Relaxed structures: BaSnF6

In BaSnF6, every Sn atom was replaced by Ti or Ge. Each began in the structure of BaSnF6, and the atoms and the lattice relaxed within its symmetry.

BaSnF6 (Fm-3m), relaxed in SCAN+rVV10 (VASP):
{"group": "Fm-3m", "cell": {"a": 9.077}, "sites": [["Ba", "4a", 0, 0, 0], ["F", "24e", 0, 0, 0.2825], ["Sn", "4b", 0, 0, 0.5]]}

BaSnF6 (Fm-3m), relaxed in revTPSS (VASP):
{"group": "Fm-3m", "cell": {"a": 9.174}, "sites": [["Ba", "4a", 0, 0, 0], ["F", "24e", 0, 0, 0.2816], ["Sn", "4b", 0, 0, 0.5]]}

BaSnF6 (Fm-3m), relaxed in LDA (SIESTA):
{"group": "Fm-3m", "cell": {"a": 8.942}, "sites": [["Ba", "4a", 0, 0, 0], ["F", "24e", 0, 0, 0.2792], ["Sn", "4b", 0, 0, 0.5]]}

BaTiF6 (Fm-3m), relaxed in SCAN+rVV10 (VASP):
{"group": "Fm-3m", "cell": {"a": 8.896}, "sites": [["Ba", "4a", 0, 0, 0], ["F", "24e", 0, 0, 0.2895], ["Ti", "4b", 0, 0, 0.5]]}

BaTiF6 (Fm-3m), relaxed in revTPSS (VASP):
{"group": "Fm-3m", "cell": {"a": 8.976}, "sites": [["Ba", "4a", 0, 0, 0], ["F", "24e", 0, 0, 0.289], ["Ti", "4b", 0, 0, 0.5]]}

BaTiF6 (Fm-3m), relaxed in LDA (SIESTA):
{"group": "Fm-3m", "cell": {"a": 8.721}, "sites": [["Ba", "4a", 0, 0, 0], ["F", "24e", 0, 0, 0.2877], ["Ti", "4b", 0, 0, 0.5]]}

BaGeF6 (Fm-3m), relaxed in PBEsol (our DFT code):
{"group": "Fm-3m", "cell": {"a": 8.742}, "sites": [["Ba", "4a", 0, 0, 0], ["F", "24e", 0, 0, 0.2927], ["Ge", "4b", 0, 0, 0.5]]}

BaGeF6 (Fm-3m), relaxed in SCAN+rVV10 (VASP):
{"group": "Fm-3m", "cell": {"a": 8.735}, "sites": [["Ba", "4a", 0, 0, 0], ["F", "24e", 0, 0, 0.2936], ["Ge", "4b", 0, 0, 0.5]]}

BaGeF6 (Fm-3m), relaxed in revTPSS (VASP):
{"group": "Fm-3m", "cell": {"a": 8.792}, "sites": [["Ba", "4a", 0, 0, 0], ["F", "24e", 0, 0, 0.2931], ["Ge", "4b", 0, 0, 0.5]]}

BaGeF6 (Fm-3m), relaxed in LDA (SIESTA):
{"group": "Fm-3m", "cell": {"a": 8.608}, "sites": [["Ba", "4a", 0, 0, 0], ["F", "24e", 0, 0, 0.2901], ["Ge", "4b", 0, 0, 0.5]]}

BaGeF6 (Fm-3m), held on the lattice of BaSnF6, relaxed in r2SCAN (our DFT code):
{"group": "Fm-3m", "cell": {"a": 9.119}, "sites": [["Ba", "4a", 0, 0, 0], ["F", "24e", 0, 0, 0.3004], ["Ge", "4b", 0, 0, 0.5]]}

BaGeF6 (Fm-3m), held on the lattice of BaSnF6, relaxed in PBEsol (our DFT code):
{"group": "Fm-3m", "cell": {"a": 9.079}, "sites": [["Ba", "4a", 0, 0, 0], ["F", "24e", 0, 0, 0.2981], ["Ge", "4b", 0, 0, 0.5]]}

BaGeF6 (Fm-3m), held on the lattice of BaSnF6, relaxed in SCAN+rVV10 (VASP):
{"group": "Fm-3m", "cell": {"a": 9.077}, "sites": [["Ba", "4a", 0, 0, 0], ["F", "24e", 0, 0, 0.299], ["Ge", "4b", 0, 0, 0.5]]}

BaGeF6 (Fm-3m), held on the lattice of BaSnF6, relaxed in revTPSS (VASP):
{"group": "Fm-3m", "cell": {"a": 9.174}, "sites": [["Ba", "4a", 0, 0, 0], ["F", "24e", 0, 0, 0.2992], ["Ge", "4b", 0, 0, 0.5]]}

BaGeF6 (Fm-3m), held on the lattice of BaSnF6, relaxed in LDA (SIESTA):
{"group": "Fm-3m", "cell": {"a": 8.943}, "sites": [["Ba", "4a", 0, 0, 0], ["F", "24e", 0, 0, 0.295], ["Ge", "4b", 0, 0, 0.5]]}
